TiNbC2 (P2/m)

This crystal was derived from TiTaC2 (P2/m; itself made from TaC by substitution) by replacing Ta by Nb.

How was it computed?
We optimised the atoms and lattice with plane-wave r2SCAN in VASP, keeping the symmetry. For comparison we relaxed it with PBEsol (Quantum ESPRESSO) and the machine-learned potential PET-OMAD-S.

Computing times, on virtual CPUs of a shared server
Method | k-points | One run
r2SCAN (VASP) | 7×11×5 | not given
r2SCAN (GPAW) | 7×11×5 | 8.3 min on 8 CPUs
PBEsol (Quantum ESPRESSO) | 7×11×5 | not given
SCAN (GPAW) | 7×11×5 | 6.6 min on 8 CPUs
PET-OMAD-S | n/a | under 1 s on 1 CPU
One run is the wall time to compute the 12-atom cell from scratch, at fixed geometry with those k-points, plus any analysis of its bands, orbitals and charges, which differs between methods.

The density of states is a broadened average over interpolated bands, and can be 20% or more from the value at the Fermi level itself. The formation energy's elemental references include diamond-cubic C.

Where are the atoms?
The crystal is monoclinic, P2/m (No. 10), with a = 5.398 Å, b = 3.121 Å, c = 7.644 Å, β = 90.1°. Its sites are C 2m (0.339, 0, 0.165), 1c (0, 0, 1/2), 2n (0.828, 1/2, 0.168), 1h (1/2, 1/2, 1/2); Ti 2m (0.665, 0, 0.330), 1e (1/2, 1/2, 0); Nb 1a (0, 0, 0), 2n (0.169, 1/2, 0.337).

What does the calculation predict?
Formation energy (eV/atom): r2SCAN gives −0.909, PBEsol gives −0.815, PET-OMAD-S gives −0.822
Volume per atom (Å³): r2SCAN gives 10.73, PBEsol gives 10.47, PET-OMAD-S gives 10.47
Bulk modulus (GPa): PET-OMAD-S gives 252
Density of states within 0.4 eV of E_F (states/eV per atom): r2SCAN gives 0.29, PBEsol gives 0.30

It has no band gap in r2SCAN, and the states at the Fermi level are mainly Nb d and Ti d.

What is known of its stability?
At 0 K, PET-OMAD-S finds no imaginary vibration in a supercell of 48 atoms.